Relaxed structures: LuFeGaO4

One point defect at a time was put into LuFeGaO4: Fe-on-Lu antisite; Ga-on-Lu antisite; H interstitial. The perfect cell has 28 atoms. Its lattice was held, and the atoms relaxed.

LuFeGaO4 (R3m), spin-polarized, relaxed in PBE (VASP):
{"group": "R3m", "cell": {"a": 3.422, "c": 25.557}, "sites": [["Fe", "3a", 0, 0, 0.2186], ["Ga", "3a", 0, 0, 0.7868], ["Lu", "3a", 0, 0, 0.0035], ["O", "3a", 0, 0, 0.1209], ["O", "3a", 0, 0, 0.2958], ["O", "3a", 0, 0, 0.7102], ["O", "3a", 0, 0, 0.8642]]}

A neutral Fe-on-Lu antisite in LuFeGaO4 (R3m), 28-atom cell, spin-polarized, relaxed in PBE (VASP):
28
Lattice="6.8431 0 0 -3.4216 -5.9263 0 0 -3.9509 -8.5191" pbc="T T T"
Fe -0.002 -3.955 -8.427
O -1.699 -8.876 -7.554
O 1.695 -8.876 -7.554
O -0.002 -5.937 -7.564
O 3.419 -5.93 -7.532
Fe 3.419 -5.981 -5.568
Fe -0.002 -5.906 -5.642
Fe 1.652 -2.973 -5.631
Fe 5.187 -2.973 -5.631
O -1.661 -6.927 -5.059
O 1.656 -6.927 -5.059
O 3.419 -3.925 -5.079
O -0.002 -3.973 -5.004
O 3.419 -5.939 -3.284
O -0.002 -5.929 -3.07
Ga 3.419 -3.968 -3.061
O 1.704 -2.963 -3.102
O 5.134 -2.963 -3.102
Ga -1.721 -6.909 -3.032
Ga 1.716 -6.909 -3.032
Ga -0.002 -3.957 -3.044
O -0.002 -3.951 -1.118
O 3.419 -3.984 -1.133
O 1.677 -0.971 -1.112
O 5.162 -0.971 -1.112
Lu -0.002 -5.933 -0.121
Lu 1.716 -2.963 -0.131
Lu 5.123 -2.963 -0.131

A neutral Ga-on-Lu antisite in LuFeGaO4 (R3m), 28-atom cell, spin-polarized, relaxed in PBE (VASP):
{"group": "R3m", "cell": {"a": 6.843, "c": 25.557}, "sites": [["Fe", "3a", 0, 0, 0.783], ["Fe", "9b", 0.0054, 0.5027, 0.7785], ["Ga", "3a", 0, 0, 0.2152], ["Ga", "3a", 0, 0, 0.9964], ["Ga", "9b", 0.1677, 0.3354, 0.5471], ["Lu", "9b", 0.1674, 0.3349, 0.3277], ["O", "3a", 0, 0, 0.1389], ["O", "3a", 0, 0, 0.2921], ["O", "3a", 0, 0, 0.7021], ["O", "3a", 0, 0, 0.8702], ["O", "9b", 0.0138, 0.5069, 0.1358], ["O", "9b", 0.0172, 0.5086, 0.7027], ["O", "9b", 0.1679, 0.3357, 0.2187], ["O", "9b", 0.1805, 0.3609, 0.6236]]}

A neutral H interstitial in LuFeGaO4 (R3m), 28-atom cell, spin-polarized, relaxed in PBE (VASP):
{"group": "R3m", "cell": {"a": 6.843, "c": 25.557}, "sites": [["Fe", "3a", 0, 0, 0.7784], ["Fe", "9b", 0.1976, 0.3953, 0.112], ["Ga", "3a", 0, 0, 0.2058], ["Ga", "9b", 0.169, 0.338, 0.5484], ["H", "3a", 0, 0, 0.425], ["Lu", "3a", 0, 0, 0.0023], ["Lu", "9b", 0.0024, 0.5012, 0.9924], ["O", "3a", 0, 0, 0.1312], ["O", "3a", 0, 0, 0.2853], ["O", "3a", 0, 0, 0.7022], ["O", "3a", 0, 0, 0.8831], ["O", "9b", 0.1694, 0.3388, 0.6241], ["O", "9b", 0.1698, 0.3396, 0.2134], ["O", "9b", 0.1699, 0.3398, 0.0363], ["O", "9b", 0.1776, 0.3552, 0.4721]]}
